Crystal record: TiPtGe (P21/m)

This crystal was built from VPtGe (P21/m) by replacing V by Ti.

Structure relaxed by r2SCAN in our DFT code. Also run on that structure: LDA (VASP). Relaxed separately: the hybrid HISS+SOC (our DFT code) and PBEsol (our DFT code).

Computing times, on virtual CPUs of a shared AMD EPYC server
Method | k-points | One run
r2SCAN (our DFT code) | 10×11×6 | 81 s on 1 CPU
PBEsol (our DFT code) | 10×11×6 | 59 s on 1 CPU
LDA (VASP) | 10×11×6 | not given
HISS+SOC (our DFT code) | 8×9×5 | 2.4 min on 16 CPUs
PBEsol+DMFT (w2dynamics) | 10×8×6 | not given
One run is the wall time to compute the 6-atom cell from scratch, at fixed geometry with those k-points, plus any analysis of its bands, orbitals and charges, which differs between methods. DMFT's k-points and times are for primitive cells, which can have fewer atoms, and one run covers its bands and all the iterations of its loop.

HISS+SOC tends to make a metal's bands too wide and its moments too large, so a GGA is often nearer to measurement. HISS is a doubly range-separated hybrid on PBE, with exact exchange only at middle range. The density of states is a broadened average over interpolated bands, and can be 20% or more from the value at the Fermi level itself.

The crystal is monoclinic (P21/m). Its primitive cell in extended XYZ format, in Å:
6
Lattice="4.0436 0 0.0128 0 3.6387 0 -1.1404 0 6.3393" pbc="T T T"
Ti 0.442 2.729 3.119
Ti 2.461 0.91 3.233
Ge 2.484 2.729 1.213
Ge 0.419 0.91 5.139
Pt 2.36 2.729 5.277
Pt 0.543 0.91 1.075

At 0 K, PBEsol finds no imaginary vibration at the zone centre.

Formation energy (eV/atom): r2SCAN gives −0.615, PBEsol gives −0.642
Volume per atom (Å³): r2SCAN gives 15.55, HISS+SOC gives 15.28, PBEsol gives 15.20
Bulk modulus (GPa): r2SCAN gives 160, PBEsol gives 169
Density of states at E_F (states/eV per atom): r2SCAN gives 0.65, HISS+SOC gives 0.34, PBEsol gives 0.68, LDA gives 0.72
Shear modulus (GPa): r2SCAN gives 53, PBEsol gives 56
Debye temperature from elasticity (K): r2SCAN gives 291, PBEsol gives 298
Highest phonon at Γ (cm⁻¹): PBEsol gives 324

It has no band gap in r2SCAN, and the states at the Fermi level are mainly Ti d. It has none in HISS+SOC either. The machine-learned potential SevenNet-l3i5 has no result, as it relaxes the crystal to another structure. Dynamical mean-field theory (PBEsol+DMFT in w2dynamics; U = 3.7 eV and J = 0.57 eV on Ti d) describes the paramagnet at 600 K. Such results depend on U and J. The paramagnet is a Fermi liquid. It has a mass enhancement of 1.2 and no large unscreened d moment.

A sample of this composition has been made, with a cell that fits Pnma (Ackerbauer, 2009).